Crystal record: Al3Ga3As2Sb4 (C222)

Al3Ga3As2Sb4 was derived from In3AsSb2 (I-4m2; itself made from InSb by substitution) by replacing In by Ga, then replacing 50% of the Ga by Al in an ordered pattern.

Structure relaxed by LDA in the program GPAW. Also run on that structure: RPBE (VASP). Relaxed separately: the machine-learned potential PET-OMat-S.

Computing times, on virtual CPUs of a shared server
Method | k-points | One run
LDA (GPAW) | 5×5×5 | 3.8 min on 4 CPUs
RPBE (VASP) | 5×5×5 | not given
PET-OMat-S | n/a | under 1 s on 1 CPU
One run is the wall time to compute the 12-atom cell from scratch, at fixed geometry with those k-points, plus any analysis of its bands, orbitals and charges, which differs between methods.

The crystal is orthorhombic (C222). Its primitive cell in fractional coordinates:
a, b, c = 5.929, 5.929, 9.368 Å; α, β, γ = 71.55°, 90°, 90°
As 0.7533 0.5 0.5
As 0.2467 0 0.5
Al 0 0 0
Al 0.5 0.1759 0.6482
Al 0.5 0.8241 0.3518
Ga 0.5 0.5 0
Ga 0 0.6728 0.6545
Ga 0 0.3272 0.3455
Sb 0.7477 0.163 0.1743
Sb 0.2523 0.6626 0.1743
Sb 0.7477 0.837 0.8257
Sb 0.2523 0.3374 0.8257

Property | Method and value
Band gap (eV) | LDA gives 0.56, RPBE gives 0.76
Formation energy (eV/atom) | LDA gives −0.203, PET-OMat-S gives −0.206
Volume per atom (Å³) | LDA gives 26.03, PET-OMat-S gives 27.91
Bulk modulus (GPa) | PET-OMat-S gives 50
Harmonic-mean hole mass (m_e) | RPBE gives 0.14

In LDA the gap is direct in this ordered cell; the valence edge is mainly Sb p; the conduction edge is mainly Ga s, As s and Sb s.

At 0 K, PET-OMat-S finds no imaginary vibration in a supercell of 48 atoms. Its LDA energy of mixing from Ga3AsSb2 and Al3AsSb2 in the I-4m2 structure is +4 meV/atom.